Relaxed structures: Mg3V2O8

In Mg3V2O8, one V atom in 4 was replaced by Na or Au. All runs used one cell of 26 atoms, in which the atoms and the lattice relaxed.

Mg3V2O8 (Cmce), relaxed in OFR2 (VASP):
{"group": "Cmce", "cell": {"a": 6.011, "b": 11.408, "c": 8.272}, "sites": [["Mg", "4a", 0, 0, 0], ["Mg", "8e", 0.25, 0.1357, 0.75], ["O", "8f", 0, 0.0034, 0.7543], ["O", "8f", 0, 0.2482, 0.2722], ["O", "16g", 0.2304, 0.1178, 0.4994], ["V", "8f", 0, 0.12, 0.3801]]}

Na substituting for V in Mg3V2O8 (Cmce), 1 in 4, spin-polarized, relaxed in PBEsol (our DFT code):
26
Lattice="-6.1901 0 0 -3.095 5.8003 -0.0445 0 0.0643 -8.5311" pbc="T T T"
O -7.583 4.43 -8.499
O -4.797 4.43 -8.499
Mg -3.095 5.748 -8.474
V -6.19 4.413 -7.538
O -6.19 2.941 -6.639
Mg -4.604 1.685 -6.518
Mg -1.586 1.685 -6.518
O -6.19 5.827 -6.487
O -6.19 0.134 -6.393
O -3.095 3.097 -6.201
V -3.095 4.57 -5.309
O -4.417 1.498 -4.541
O -1.773 1.498 -4.541
O -7.919 4.667 -4.293
O -4.461 4.667 -4.293
Mg -6.19 5.81 -4.348
Na -6.19 1.182 -3.24
O -6.19 3.072 -2.265
O -3.095 0.036 -2.17
Mg -7.744 4.243 -2.09
Mg -4.636 4.243 -2.09
O -3.095 2.833 -1.926
O -3.095 5.395 -1.837
V -3.095 1.368 -1.028
O -4.484 1.302 -0.027
O -1.706 1.302 -0.027

Na substituting for V in Mg3V2O8 (Cmce), 1 in 4, spin-polarized, relaxed in r2SCAN (VASP) (doubtful):
26
Lattice="-6.2106 0 0 -3.1053 5.7651 -0.0531 0 0.0767 -8.5026" pbc="T T T"
O -7.612 4.425 -8.511
O -4.81 4.425 -8.511
Mg -3.105 5.643 -8.386
V -6.211 4.4 -7.544
O -6.211 2.93 -6.648
Mg -4.624 1.688 -6.482
Mg -1.587 1.688 -6.482
O -6.211 5.802 -6.489
O -6.211 0.136 -6.348
O -3.105 3.084 -6.202
V -3.105 4.523 -5.267
O -4.502 1.474 -4.517
O -1.708 1.474 -4.517
Mg -3.105 0.067 -4.322
O -7.938 4.615 -4.251
O -4.483 4.615 -4.251
Na -6.211 1.161 -3.241
O -3.105 0.052 -2.175
O -6.211 3.016 -2.212
Mg -7.731 4.234 -2.126
Mg -4.69 4.234 -2.126
O -3.105 2.91 -1.928
O -3.105 5.354 -1.813
V -3.105 1.407 -1.037
O -4.494 1.312 -0.044
O -1.717 1.312 -0.044

Na substituting for V in Mg3V2O8 (Cmce), 1 in 4, spin-polarized, relaxed in OFR2 (VASP):
26
Lattice="-6.2001 0 0 -3.1 5.741 -0.0653 0 0.0944 -8.4911" pbc="T T T"
O -7.601 4.413 -8.506
O -4.799 4.413 -8.506
Mg -3.1 5.64 -8.402
V -6.2 4.395 -7.541
O -6.2 2.931 -6.635
Mg -4.616 1.688 -6.474
Mg -1.584 1.688 -6.474
O -6.2 5.808 -6.491
O -6.2 0.159 -6.35
O -3.1 3.081 -6.207
V -3.1 4.526 -5.279
O -4.491 1.501 -4.503
O -1.709 1.501 -4.503
Mg -3.1 0.088 -4.314
O -7.921 4.618 -4.266
O -4.48 4.618 -4.266
Na -6.2 1.154 -3.217
O -3.1 0.049 -2.175
O -6.2 2.999 -2.187
Mg -7.717 4.218 -2.14
Mg -4.683 4.218 -2.14
O -3.1 2.889 -1.952
O -3.1 5.314 -1.826
V -3.1 1.396 -1.036
O -4.489 1.301 -0.045
O -1.711 1.301 -0.045

Na substituting for V in Mg3V2O8 (Cmce), 1 in 4, spin-polarized, relaxed in HISS (our DFT code):
26
Lattice="-6.2254 0 0 -3.1127 5.764 -0.0514 0 0.0744 -8.4731" pbc="T T T"
O -7.605 4.427 -8.469
O -4.846 4.427 -8.469
Mg -3.113 5.561 -8.295
V -6.225 4.398 -7.518
O -6.225 2.943 -6.649
Mg -4.631 1.711 -6.485
Mg -1.594 1.711 -6.485
O -6.225 5.764 -6.471
O -6.225 0.124 -6.295
O -3.113 3.118 -6.174
V -3.113 4.517 -5.234
O -4.514 1.465 -4.526
O -1.711 1.465 -4.526
Mg -3.113 0.06 -4.309
O -7.988 4.607 -4.235
O -4.463 4.607 -4.235
Na -6.225 1.165 -3.268
O -3.113 0.061 -2.165
O -6.225 3.014 -2.238
Mg -7.743 4.228 -2.105
Mg -4.708 4.228 -2.105
O -3.113 2.913 -1.868
O -3.113 5.378 -1.777
V -3.113 1.413 -1.037
O -4.47 1.315 -0.059
O -1.756 1.315 -0.059

Na substituting for V in Mg3V2O8 (Cmce), 1 in 4, spin-polarized, relaxed in HSE06 (our DFT code):
26
Lattice="-6.2869 0 0 -3.1434 5.7811 -0.0602 0 0.0873 -8.5031" pbc="T T T"
O -7.673 4.439 -8.502
O -4.901 4.439 -8.502
Mg -3.143 5.488 -8.325
V -6.287 4.414 -7.543
O -6.287 2.952 -6.667
Mg -4.681 1.72 -6.51
Mg -1.605 1.72 -6.51
O -6.287 5.791 -6.497
O -6.287 0.125 -6.335
O -3.143 3.126 -6.199
V -3.143 4.543 -5.259
O -4.567 1.47 -4.546
O -1.72 1.47 -4.546
Mg -3.143 0.085 -4.324
O -8.066 4.638 -4.261
O -4.507 4.638 -4.261
Na -6.287 1.174 -3.255
O -6.287 3.057 -2.268
O -3.143 0.08 -2.18
Mg -7.816 4.265 -2.124
Mg -4.758 4.265 -2.124
O -3.143 2.959 -1.892
O -3.143 5.371 -1.778
V -3.143 1.437 -1.045
O -4.5 1.334 -0.06
O -1.787 1.334 -0.06

Au substituting for V in Mg3V2O8 (Cmce), 1 in 4, spin-polarized, relaxed in PBEsol (our DFT code):
26
Lattice="-6.1741 0 0 -3.0871 5.8102 -0.0654 0 0.0935 -8.1885" pbc="T T T"
O -4.5 1.414 -8.202
O -1.675 1.414 -8.202
O -7.568 4.497 -8.196
O -4.78 4.497 -8.196
Mg -3.087 5.893 -8.225
V -6.174 4.463 -7.229
O -6.174 3 -6.309
O -3.087 0.087 -6.113
O -6.174 0.195 -6.13
Mg -4.601 1.688 -6.127
Mg -1.573 1.688 -6.127
O -3.087 3.04 -6.067
V -3.087 4.516 -5.191
O -7.901 4.566 -4.201
O -4.447 4.566 -4.201
Mg -6.174 5.725 -4.143
O -4.4 1.498 -3.996
O -1.774 1.498 -3.996
Au -6.174 1.374 -3.206
O -6.174 3.214 -2.682
Mg -7.766 4.215 -2.09
Mg -4.583 4.215 -2.09
O -6.174 5.748 -2.094
O -3.087 5.575 -2.037
O -3.087 2.848 -1.815
V -3.087 1.36 -0.97

Au substituting for V in Mg3V2O8 (Cmce), 1 in 4, spin-polarized, relaxed in r2SCAN (VASP):
26
Lattice="-6.1522 0 0 -3.0761 5.8118 -0.0571 0 0.0819 -8.1866" pbc="T T T"
O -7.551 4.489 -8.19
O -4.753 4.489 -8.19
Mg -3.076 5.883 -8.211
V -6.152 4.446 -7.221
O -6.152 2.981 -6.299
O -3.076 0.074 -6.115
O -6.152 0.18 -6.126
Mg -4.584 1.673 -6.136
Mg -1.569 1.673 -6.136
O -3.076 3.026 -6.062
V -3.076 4.499 -5.176
O -7.863 4.563 -4.182
O -4.441 4.563 -4.182
Mg -6.152 5.735 -4.137
O -4.374 1.5 -4.025
O -1.778 1.5 -4.025
Au -6.152 1.368 -3.216
O -6.152 3.19 -2.607
Mg -7.739 4.223 -2.078
Mg -4.565 4.223 -2.078
O -6.152 5.747 -2.092
O -3.076 5.575 -2.013
O -3.076 2.856 -1.822
V -3.076 1.366 -0.975
O -4.492 1.324 -0.012
O -1.661 1.324 -0.012

Au substituting for V in Mg3V2O8 (Cmce), 1 in 4, spin-polarized, relaxed in OFR2 (VASP):
26
Lattice="-6.1447 0 0 -3.0723 5.8015 -0.0626 0 0.0897 -8.1644" pbc="T T T"
O -4.491 1.412 -8.176
O -1.654 1.412 -8.176
O -7.546 4.484 -8.171
O -4.743 4.484 -8.171
Mg -3.072 5.882 -8.194
V -6.145 4.446 -7.204
O -6.145 2.985 -6.275
O -3.072 0.087 -6.098
O -6.145 0.196 -6.111
Mg -4.578 1.678 -6.113
Mg -1.566 1.678 -6.113
O -3.072 3.029 -6.059
V -3.072 4.503 -5.171
O -7.851 4.557 -4.178
O -4.438 4.557 -4.178
Mg -6.145 5.72 -4.13
O -4.355 1.506 -4.002
O -1.789 1.506 -4.002
Au -6.145 1.362 -3.198
O -6.145 3.208 -2.654
Mg -7.73 4.213 -2.075
Mg -4.56 4.213 -2.075
O -6.145 5.728 -2.089
O -3.072 5.557 -2.016
O -3.072 2.848 -1.823
V -3.072 1.36 -0.971

Au substituting for V in Mg3V2O8 (Cmce), 1 in 4, spin-polarized, relaxed in HISS (our DFT code):
26
Lattice="-6.1127 0 0 -3.0564 5.8137 -0.0693 0 0.0998 -8.1273" pbc="T T T"
Mg -3.056 5.896 -8.162
O -7.479 4.503 -8.139
O -4.746 4.503 -8.139
V -6.113 4.459 -7.18
O -6.113 3.01 -6.281
O -6.113 0.185 -6.075
Mg -4.554 1.689 -6.076
Mg -1.559 1.689 -6.076
O -6.113 5.88 -6.146
O -3.056 3.055 -6.013
V -3.056 4.513 -5.156
O -7.832 4.578 -4.181
O -4.393 4.578 -4.181
Mg -6.113 5.747 -4.115
O -4.351 1.498 -3.944
O -1.761 1.498 -3.944
Au -6.113 1.379 -3.136
O -6.113 3.207 -2.737
Mg -7.689 4.233 -2.079
Mg -4.536 4.233 -2.079
O -6.113 5.759 -2.071
O -3.056 5.599 -2.045
O -3.056 2.856 -1.777
V -3.056 1.371 -0.973
O -4.445 1.317 -0.027
O -1.667 1.317 -0.027

Au substituting for V in Mg3V2O8 (Cmce), 1 in 4, spin-polarized, relaxed in HSE06 (VASP):
26
Lattice="-6.1427 0 0 -3.0714 5.8153 -0.0654 0 0.0935 -8.2017" pbc="T T T"
O -7.523 4.501 -8.211
O -4.762 4.501 -8.211
Mg -3.071 5.896 -8.232
V -6.143 4.458 -7.246
O -6.143 2.997 -6.337
O -6.143 5.881 -6.194
O -6.143 0.183 -6.135
Mg -4.575 1.684 -6.144
Mg -1.568 1.684 -6.144
O -3.071 3.048 -6.061
V -3.071 4.516 -5.192
O -7.867 4.582 -4.202
O -4.418 4.582 -4.202
Mg -6.143 5.746 -4.151
O -4.365 1.509 -4.013
O -1.778 1.509 -4.013
Au -6.143 1.366 -3.215
O -6.143 3.193 -2.684
Mg -7.725 4.227 -2.089
Mg -4.56 4.227 -2.089
O -6.143 5.756 -2.097
O -3.071 5.593 -2.034
O -3.071 2.854 -1.799
V -3.071 1.364 -0.977
O -4.469 1.318 -0.017
O -1.674 1.318 -0.017
